Relaxed structures: TiTaNbC3

Films of TiTaNbC3 with (110) faces were cut to different thicknesses. Each has the bulk's composition, and bare surfaces. The in-plane lattice was held at the bulk's, and all atoms relaxed.

The (110) surface of TiTaNbC3 (I4mm), 4.4 Å film, relaxed in PBE (GPAW):
12
Lattice="7.0049 -0.0001 0 -1.4076 4.2118 0 0 0 15.2211" pbc="T T F"
C 0.019 0.006 6.481
C 4.174 1.395 6.481
C 1.402 2.81 6.465
Ti 2.098 0.701 6.597
Nb -0.665 2.119 6.599
Ta 3.463 3.498 6.604
Nb 0.039 0.013 8.623
Ta 4.167 1.393 8.617
Ti 1.394 2.807 8.624
C -0.685 2.112 8.741
C 3.47 3.501 8.741
C 2.106 0.704 8.756

The (110) surface of TiTaNbC3 (I4mm), 6.7 Å film, relaxed in PBE (GPAW):
18
Lattice="7.0049 -0.0001 0 -1.4076 4.2118 0 0 0 17.4422" pbc="T T F"
C 0.018 0.006 6.433
C 4.172 1.394 6.447
C 1.402 2.81 6.497
Ti 2.098 0.701 6.62
Nb -0.676 2.115 6.634
Ta 3.475 3.503 6.638
Nb 0.048 0.016 8.721
C 2.108 0.704 8.721
Ta 4.166 1.392 8.721
C -0.686 2.112 8.721
Ti 1.383 2.803 8.721
C 3.473 3.502 8.721
Ti 2.098 0.701 10.822
Nb -0.676 2.115 10.808
Ta 3.475 3.503 10.804
C 1.402 2.81 10.945
C 0.018 0.006 11.009
C 4.172 1.394 10.996

The (110) surface of TiTaNbC3 (I4mm), 8.9 Å film, relaxed in PBE (GPAW):
24
Lattice="7.0049 -0.0001 0 -1.4076 4.2118 0 0 0 19.6632" pbc="T T F"
C 0.016 0.005 6.457
C 4.177 1.396 6.465
C 1.402 2.81 6.485
Ti 2.1 0.702 6.625
Nb -0.68 2.114 6.621
Ta 3.475 3.502 6.625
C 2.108 0.704 8.702
C -0.687 2.112 8.666
C 3.474 3.502 8.678
Nb 0.057 0.019 8.78
Ta 4.157 1.389 8.777
Ti 1.383 2.803 8.764
Ti 2.087 0.697 10.9
Nb -0.647 2.125 10.883
Ta 3.453 3.495 10.886
C 0.017 0.006 10.997
C 4.177 1.396 10.985
C 1.404 2.81 10.961
Nb 0.024 0.008 13.042
Ta 4.179 1.397 13.038
Ti 1.396 2.808 13.039
C 2.106 0.704 13.178
C -0.687 2.111 13.206
C 3.473 3.502 13.198
